Relaxed structures: Ti3IrSi4

In Ti3IrSi4, one Si atom in 16 (site 1 of 4) was replaced by Al, Zn or Ge. All runs used one cell of 32 atoms, in which the atoms and the lattice relaxed.

Al substituting for Si (site 1 of 4) in Ti3IrSi4 (Pm), 1 in 16, relaxed in PBEsol (Quantum ESPRESSO):
32
Lattice="-4.8235 0 6.0419 5.013 0 6.1847 4.9182 7.5641 0.0714" pbc="T T T"
Ir 0.648 1.891 1.077
Ti 3.166 3.835 2.035
Si 0.75 3.783 2.706
Si 5.668 7.563 2.777
Si -0.653 1.891 3.307
Si 4.28 5.693 3.388
Ti 1.899 5.677 4.141
Ti 1.814 1.891 4.17
Ti 6.817 5.669 4.212
Ti -0.608 0.013 5.025
Ti -0.608 3.769 5.025
Ti 4.322 3.848 5.114
Si -3.123 0.006 5.866
Si 1.792 3.795 5.935
Si 6.714 3.776 6.009
Si 6.711 7.551 6.006
Si 3.329 1.891 6.42
Si -1.596 1.891 6.458
Si 3.287 5.68 6.474
Si 8.206 5.666 6.545
Ir 0.785 1.891 7.145
Ir 0.727 5.67 7.179
Ir 5.646 5.676 7.25
Ti 3.277 0.003 8.136
Ti 3.277 3.779 8.136
Ti 3.26 7.511 8.148
Si 0.849 0.004 8.827
Si 0.849 3.778 8.827
Al -0.579 1.891 9.434
Si 4.375 5.654 9.502
Ti 2.025 1.891 10.269
Ti 4.416 7.499 11.228

Zn substituting for Si (site 1 of 4) in Ti3IrSi4 (Pm), 1 in 16, relaxed in PBEsol (Quantum ESPRESSO):
32
Lattice="-4.831 0 6.0657 4.9916 0 6.1861 4.9113 7.5362 0.0602" pbc="T T T"
Ir 0.637 1.884 1.09
Ti 3.145 3.786 2.037
Si 0.737 3.771 2.717
Si 5.648 7.533 2.777
Si -0.659 1.884 3.322
Si 4.268 5.653 3.376
Ti 1.889 5.666 4.138
Ti 1.818 1.884 4.168
Ti 6.8 5.638 4.198
Ti -0.619 3.772 5.027
Ti 4.296 3.833 5.119
Ti 4.292 7.532 5.087
Si -3.135 0.007 5.89
Si 1.782 3.792 5.931
Si 6.688 3.761 6.011
Si 6.694 7.512 5.991
Si 3.305 1.884 6.42
Si -1.592 1.884 6.46
Si 8.181 5.637 6.549
Si 3.27 5.667 6.489
Ir 0.802 1.884 7.103
Ir 0.716 5.644 7.209
Ir 5.628 5.66 7.269
Ti 3.241 3.772 8.151
Ti 3.225 7.518 8.162
Ti 8.152 7.532 8.211
Si 0.809 0.042 8.844
Si 0.809 3.726 8.844
Zn -0.581 1.884 9.482
Si 4.348 5.651 9.502
Ti 2.002 1.884 10.296
Ti 4.377 7.471 11.245

Ge substituting for Si (site 1 of 4) in Ti3IrSi4 (Pm), 1 in 16, relaxed in PBEsol (Quantum ESPRESSO):
32
Lattice="-4.8245 0 6.0796 4.9837 0 6.1994 4.9041 7.5462 0.0599" pbc="T T T"
Ir 0.638 1.887 1.074
Ti 3.166 3.747 2.03
Si 0.75 0.006 2.718
Si 0.75 3.767 2.718
Si -0.646 1.887 3.358
Si 4.253 5.661 3.364
Ti 1.832 1.887 4.203
Ti 1.887 5.663 4.155
Ti 6.791 5.656 4.215
Ti -0.617 3.811 5.036
Ti 4.283 3.861 5.13
Ti 4.287 7.509 5.096
Si -3.135 0.01 5.89
Si 1.773 3.792 5.958
Si 6.673 3.763 6.01
Si 6.677 7.527 6.018
Si -1.595 1.887 6.411
Si 3.297 1.887 6.468
Si 3.246 5.677 6.524
Si 8.15 5.643 6.583
Ir 0.769 1.887 7.162
Ir 0.706 5.668 7.208
Ir 5.61 5.652 7.267
Ti -1.658 0.026 8.109
Ti 3.248 0.02 8.177
Ti 3.248 3.753 8.177
Si 0.83 3.777 8.828
Si 5.734 7.542 8.888
Si 4.332 5.659 9.503
Ge -0.604 1.887 9.588
Ti 1.978 1.887 10.284
Ti 4.362 7.459 11.27
